Relaxed structures: Zr6GaAl

One point defect at a time was put into Zr6GaAl: Zr vacancy (site 1 of 2); Zr vacancy (site 2 of 2). The perfect cell has 24 atoms. Its lattice was held, and the atoms relaxed.

A neutral Zr vacancy (site 1 of 2) in Zr6GaAl (P-6m2), 24-atom cell, relaxed in r2SCAN:
23
Lattice="6.1755 0 5.0541 -3.0878 5.3482 5.0541 -3.0878 -5.3482 5.0541" pbc="T T T"
Zr -0.119 -1.68 2.686
Zr 2.998 -0.06 5.016
Ga 0.047 0.103 5.037
Zr -2.872 -0.224 5.081
Zr -1.537 2.782 5.092
Zr -1.692 -4.405 7.422
Zr -0.099 -1.717 7.445
Al 3.032 -1.761 7.507
Zr -1.522 0.898 7.583
Zr 1.484 0.851 7.616
Zr 4.618 0.899 7.581
Al -0.029 3.582 7.581
Al -3.134 -1.745 7.656
Zr -1.534 -2.66 10.058
Zr 1.846 -2.749 10.082
Ga 0.11 -0.064 10.108
Zr -2.995 -0.025 10.124
Zr -1.476 2.607 10.092
Ga 3.022 5.257 10.126
Zr 1.537 2.658 10.159
Zr 0.005 -1.711 12.601
Zr -1.539 0.869 12.634
Zr 1.438 0.944 12.772

A neutral Zr vacancy (site 1 of 2) in Zr6GaAl (P-6m2), 24-atom cell, relaxed in PBEsol:
23
Lattice="6.0982 0 5.0055 -3.0491 5.2812 5.0055 -3.0491 -5.2812 5.0055" pbc="T T T"
Zr -0.113 -1.661 2.657
Zr -2.844 -0.218 5.031
Zr 2.979 -0.049 4.962
Ga 0.048 0.098 4.985
Zr -1.517 2.725 5.049
Zr -1.667 -4.353 7.354
Zr -0.094 -1.7 7.369
Al 2.993 -1.735 7.433
Zr 1.462 0.849 7.533
Zr -1.518 0.883 7.521
Zr 4.545 0.897 7.508
Al -0.028 3.537 7.508
Al -3.099 -1.724 7.583
Zr 1.816 -2.709 9.986
Zr -1.49 -2.619 9.956
Ga 0.123 -0.071 10.011
Zr -2.972 -0.024 10.033
Zr -1.465 2.586 9.989
Ga 2.988 5.19 10.031
Zr 1.523 2.6 10.066
Zr -0.005 -1.691 12.49
Zr -1.524 0.873 12.501
Zr 1.425 0.932 12.653

A neutral Zr vacancy (site 1 of 2) in Zr6GaAl (P-6m2), 24-atom cell, relaxed in r2SCAN+SOC:
23
Lattice="6.1756 0 5.0534 -3.0878 5.3483 5.0534 -3.0878 -5.3483 5.0534" pbc="T T T"
Zr -0.117 -1.681 2.686
Zr 2.996 -0.058 5.016
Ga 0.045 0.102 5.036
Zr -2.874 -0.222 5.08
Zr -1.539 2.782 5.091
Zr -1.691 -4.406 7.42
Zr -0.097 -1.718 7.445
Al 3.033 -1.762 7.506
Zr -1.521 0.899 7.581
Zr 1.486 0.851 7.616
Zr 4.62 0.898 7.58
Al -0.029 3.582 7.58
Al -3.133 -1.745 7.654
Zr -1.535 -2.66 10.057
Zr 1.843 -2.748 10.08
Ga 0.109 -0.063 10.107
Zr -2.996 -0.024 10.122
Zr -1.477 2.606 10.091
Ga 3.022 5.258 10.124
Zr 1.536 2.66 10.156
Zr 0.006 -1.712 12.598
Zr -1.539 0.868 12.632
Zr 1.439 0.943 12.768

A neutral Zr vacancy (site 2 of 2) in Zr6GaAl (P-6m2), 24-atom cell, relaxed in r2SCAN:
23
Lattice="6.1755 0 5.0541 -3.0878 5.3482 5.0541 -3.0878 -5.3482 5.0541" pbc="T T T"
Zr 1.479 0.941 2.544
Zr 0.074 -1.716 2.568
Zr 3.209 -0.096 4.907
Zr -1.498 2.72 5.03
Zr 1.516 2.666 5.045
Zr -1.551 -2.646 5.063
Ga 0.027 -0.016 5.054
Ga -3.035 5.328 5.114
Zr 1.523 0.794 7.54
Zr 4.641 0.914 7.533
Zr -0.075 -1.752 7.564
Al -3.186 -1.726 7.581
Al 3.153 -1.696 7.564
Zr -1.558 0.872 7.629
Al -0.043 3.465 7.598
Zr 1.65 -2.733 9.977
Ga 0.044 -0.036 10.048
Zr 3.072 -0.063 10.132
Zr 1.553 2.669 10.108
Zr -2.984 -0.062 10.239
Zr -1.4 2.617 10.255
Zr -0.195 -1.565 12.603
Zr 1.258 0.952 12.668

A neutral Zr vacancy (site 2 of 2) in Zr6GaAl (P-6m2), 24-atom cell, relaxed in PBEsol:
23
Lattice="6.0982 0 5.0055 -3.0491 5.2812 5.0055 -3.0491 -5.2812 5.0055" pbc="T T T"
Zr 0.058 -1.702 2.547
Zr 1.464 0.922 2.525
Zr 3.163 -0.091 4.863
Zr -1.527 -2.629 5.023
Zr -3.053 -0.059 5.025
Ga 0.028 -0.016 5.006
Zr -1.476 2.673 4.986
Ga -2.994 5.257 5.068
Al -3.155 -1.699 7.508
Zr -0.066 -1.729 7.486
Al 3.108 -1.675 7.49
Zr 1.503 0.801 7.464
Zr 4.575 0.92 7.456
Al -0.044 3.427 7.527
Zr -1.559 0.859 7.561
Zr 1.623 -2.698 9.88
Ga 0.049 -0.035 9.948
Zr -1.536 -2.645 9.994
Zr 1.549 2.626 10.011
Zr -2.951 -0.056 10.142
Zr -1.389 2.587 10.153
Zr -0.187 -1.543 12.484
Zr 1.243 0.934 12.544

A neutral Zr vacancy (site 2 of 2) in Zr6GaAl (P-6m2), 24-atom cell, relaxed in r2SCAN+SOC:
23
Lattice="6.1756 0 5.0534 -3.0878 5.3483 5.0534 -3.0878 -5.3483 5.0534" pbc="T T T"
Zr 0.075 -1.717 2.568
Zr 3.207 -0.094 4.906
Zr -1.499 2.72 5.029
Zr 1.515 2.666 5.045
Zr -1.551 -2.645 5.062
Ga 0.028 -0.016 5.053
Ga -3.037 5.329 5.112
Zr 1.524 0.794 7.539
Zr 4.642 0.912 7.533
Zr -1.608 -4.407 7.596
Zr -0.075 -1.752 7.564
Al -3.185 -1.727 7.58
Al 3.153 -1.697 7.563
Zr -1.557 0.872 7.627
Al -0.042 3.466 7.597
Zr 1.648 -2.733 9.977
Ga 0.042 -0.035 10.048
Zr 3.071 -0.061 10.132
Zr 1.552 2.67 10.107
Zr -2.985 -0.061 10.236
Zr -1.402 2.618 10.254
Zr -0.193 -1.567 12.601
Zr 1.261 0.951 12.666
